Crystal record: TiMoCu2Ge4 (P4mm)

TiMoCu2Ge4 was derived from TiTaCu2Ge4 (P4mm) by replacing Ta by Mo.

Structure relaxed by r2SCAN in our DFT code. Also run on that structure: the hybrid HSE06 (our DFT code). Relaxed separately: PBEsol (our DFT code) and the machine-learned potential PET-OMat-S.

Computing times, on virtual CPUs of a shared AMD EPYC server
Method | k-points | One run
r2SCAN (our DFT code) | 10×10×4 | 83 s on 1 CPU
PBEsol (our DFT code) | 10×10×4 | 51 s on 1 CPU
r2SCAN-L (VASP) | 10×10×4 | not given
TPSS (VASP) | 10×10×4 | not given
HSE06 (our DFT code) | 8×8×3 | 66 s on 4 CPUs
PET-OMat-S | n/a | under 1 s on 1 CPU
One run is the wall time to compute the 8-atom cell from scratch, at fixed geometry with those k-points, plus any analysis of its bands, orbitals and charges, which differs between methods.

HSE06 tends to make a metal's bands too wide and its moments too large, so a GGA is often nearer to measurement. The density of states is a broadened average over interpolated bands, and can be 20% or more from the value at the Fermi level itself.

data_TiMoCu2Ge4
_symmetry_space_group_name_H-M 'P4mm'
_symmetry_Int_Tables_number 99
_cell_length_a 3.64
_cell_length_b 3.64
_cell_length_c 8.82
_cell_angle_alpha 90
_cell_angle_beta 90
_cell_angle_gamma 90
loop_
_atom_site_label
_atom_site_fract_x
_atom_site_fract_y
_atom_site_fract_z
Ti1 0 0 0.0023
Cu1 0 0.5 0.7342
Ge1 0 0 0.5486
Ge2 0.5 0.5 0.9225
Ge3 0 0.5 0.2284
Mo1 0.5 0.5 0.4544

At 0 K, r2SCAN finds no imaginary vibration in a supercell of 256 atoms.

Property | r2SCAN | HSE06 | PBEsol | PET-OMat-S
Formation energy (eV/atom) | −0.179 | n/a | −0.260 | −0.172
Volume per atom (Å³) | 14.60 | n/a | 14.34 | 14.96
Bulk modulus (GPa) | n/a | n/a | 150 | 123
Density of states at E_F (states/eV per atom) | 0.29 | 0.19 | 0.33 | n/a
Shear modulus (GPa) | n/a | n/a | 79 | 51
Debye temperature from elasticity (K) | n/a | n/a | 426 | 347
Highest phonon at Γ (cm⁻¹) | n/a | n/a | 282 | 257

It has no band gap in r2SCAN, and the states at the Fermi level are mainly Mo d and Ti d. It has none in HSE06 either.